Relaxed structures: Sr2GaSbO6

One point defect at a time was put into Sr2GaSbO6: O vacancy (next to 1 Ga and 1 Sb); Ga vacancy; Sr vacancy. The perfect cell has 40 atoms. Its lattice was held, and the atoms relaxed.

Sr2GaSbO6 (P4/mbm), relaxed in r2SCAN (VASP):
{"group": "P4/mbm", "cell": {"a": 5.502, "c": 8.141}, "sites": [["Ga", "2a", 0, 0, 0], ["O", "4e", 0, 0, 0.2607], ["O", "4g", 0.2451, 0.2549, 0], ["O", "4h", 0.1895, 0.6895, 0.5], ["Sb", "2b", 0, 0, 0.5], ["Sr", "4f", 0, 0.5, 0.2188]]}

A neutral O vacancy (next to 1 Ga and 1 Sb) in Sr2GaSbO6 (P4/mbm), 40-atom cell, relaxed in PBEsol (VASP):
{"group": "I4", "cell": {"a": 7.768, "c": 16.279}, "sites": [["Ga", "2a", 0, 0, 0.4903], ["Ga", "2a", 0, 0, 0.995], ["Ga", "4b", 0, 0.5, 0.0008], ["O", "2a", 0, 0, 0.1289], ["O", "2a", 0, 0, 0.3711], ["O", "2a", 0, 0, 0.8651], ["O", "4b", 0, 0.5, 0.1289], ["O", "4b", 0, 0.5, 0.3735], ["O", "8c", 0.007, 0.7509, 0.9987], ["O", "8c", 0.0083, 0.754, 0.5066], ["O", "8c", 0.0691, 0.2589, 0.7512], ["O", "8c", 0.0698, 0.2479, 0.2508], ["Sb", "2a", 0, 0, 0.2499], ["Sb", "2a", 0, 0, 0.7415], ["Sb", "4b", 0, 0.5, 0.2507], ["Sr", "8c", 0.2421, 0.7558, 0.109], ["Sr", "8c", 0.2458, 0.2474, 0.889]]}

A neutral O vacancy (next to 1 Ga and 1 Sb) in Sr2GaSbO6 (P4/mbm), 40-atom cell, relaxed in r2SCAN (VASP):
{"group": "I4", "cell": {"a": 7.781, "c": 16.281}, "sites": [["Ga", "2a", 0, 0, 0.4896], ["Ga", "2a", 0, 0, 0.9952], ["Ga", "4b", 0, 0.5, 0.0002], ["O", "2a", 0, 0, 0.1297], ["O", "2a", 0, 0, 0.3704], ["O", "2a", 0, 0, 0.8644], ["O", "4b", 0, 0.5, 0.1297], ["O", "4b", 0, 0.5, 0.3729], ["O", "8c", 0.005, 0.7508, 0.9989], ["O", "8c", 0.0059, 0.7539, 0.5058], ["O", "8c", 0.0643, 0.2592, 0.7519], ["O", "8c", 0.0643, 0.2478, 0.2509], ["Sb", "2a", 0, 0, 0.25], ["Sb", "2a", 0, 0, 0.7415], ["Sb", "4b", 0, 0.5, 0.2508], ["Sr", "8c", 0.2428, 0.7553, 0.1096], ["Sr", "8c", 0.2461, 0.2469, 0.8884]]}

A neutral Ga vacancy in Sr2GaSbO6 (P4/mbm), 40-atom cell, spin-polarized, relaxed in PBEsol (VASP):
{"group": "I4/m", "cell": {"a": 7.768, "c": 16.279}, "sites": [["Ga", "2b", 0, 0, 0.5], ["Ga", "4c", 0, 0.5, 0], ["O", "4e", 0, 0, 0.137], ["O", "4e", 0, 0, 0.3742], ["O", "8g", 0, 0.5, 0.1299], ["O", "8h", 0.0034, 0.7365, 0], ["O", "8h", 0.0046, 0.7519, 0.5], ["O", "16i", 0.0671, 0.2511, 0.2531], ["Sb", "4d", 0, 0.5, 0.25], ["Sb", "4e", 0, 0, 0.2553], ["Sr", "16i", 0.2372, 0.7623, 0.1096]]}

A neutral Ga vacancy in Sr2GaSbO6 (P4/mbm), 40-atom cell, spin-polarized, relaxed in r2SCAN (VASP) (doubtful):
{"group": "I4/m", "cell": {"a": 7.781, "c": 16.281}, "sites": [["Ga", "2b", 0, 0, 0.5], ["Ga", "4c", 0, 0.5, 0], ["O", "4e", 0, 0, 0.1383], ["O", "4e", 0, 0, 0.3738], ["O", "8g", 0, 0.5, 0.1304], ["O", "8h", 0.0032, 0.7509, 0.5], ["O", "8h", 0.0181, 0.7378, 0], ["O", "16i", 0.0619, 0.2514, 0.2538], ["Sb", "4d", 0, 0.5, 0.25], ["Sb", "4e", 0, 0, 0.2555], ["Sr", "16i", 0.2363, 0.2409, 0.1118]]}

A neutral Sr vacancy in Sr2GaSbO6 (P4/mbm), 40-atom cell, spin-polarized, relaxed in PBEsol (VASP):
{"group": "Imm2", "cell": {"a": 7.768, "b": 7.768, "c": 16.279}, "sites": [["Ga", "8e", 0.2457, 0.2453, 0.2441], ["O", "4c", 0.1872, 0, 0.4974], ["O", "4c", 0.1922, 0, 0.9956], ["O", "4c", 0.2365, 0.5, 0.7532], ["O", "4c", 0.2479, 0.5, 0.251], ["O", "4d", 0, 0.2454, 0.7504], ["O", "4d", 0, 0.2578, 0.2548], ["O", "4d", 0, 0.3132, 0.4999], ["O", "4d", 0, 0.3177, 0.0026], ["O", "8e", 0.2362, 0.2365, 0.6214], ["O", "8e", 0.2466, 0.2515, 0.8805], ["Sb", "8e", 0.2479, 0.2486, 0.0014], ["Sr", "2a", 0, 0, 0.3584], ["Sr", "2a", 0, 0, 0.6363], ["Sr", "2a", 0, 0, 0.8601], ["Sr", "2b", 0, 0.5, 0.1388], ["Sr", "2b", 0, 0.5, 0.3647], ["Sr", "2b", 0, 0.5, 0.6372], ["Sr", "2b", 0, 0.5, 0.8637]]}

A neutral Sr vacancy in Sr2GaSbO6 (P4/mbm), 40-atom cell, spin-polarized, relaxed in r2SCAN (VASP) (doubtful):
{"group": "Imm2", "cell": {"a": 7.781, "b": 7.781, "c": 16.281}, "sites": [["Ga", "8e", 0.2454, 0.2445, 0.2435], ["O", "4c", 0.1933, 0, 0.4978], ["O", "4c", 0.1987, 0, 0.9971], ["O", "4c", 0.2348, 0.5, 0.753], ["O", "4c", 0.2488, 0.5, 0.2507], ["O", "4d", 0, 0.2418, 0.75], ["O", "4d", 0, 0.2595, 0.2544], ["O", "4d", 0, 0.3068, 0.5005], ["O", "4d", 0, 0.3122, 0.002], ["O", "8e", 0.2381, 0.2371, 0.6209], ["O", "8e", 0.2471, 0.2504, 0.8813], ["Sb", "8e", 0.2476, 0.2484, 0.0015], ["Sr", "2a", 0, 0, 0.3593], ["Sr", "2a", 0, 0, 0.6338], ["Sr", "2a", 0, 0, 0.8622], ["Sr", "2b", 0, 0.5, 0.137], ["Sr", "2b", 0, 0.5, 0.3664], ["Sr", "2b", 0, 0.5, 0.6356], ["Sr", "2b", 0, 0.5, 0.8647]]}
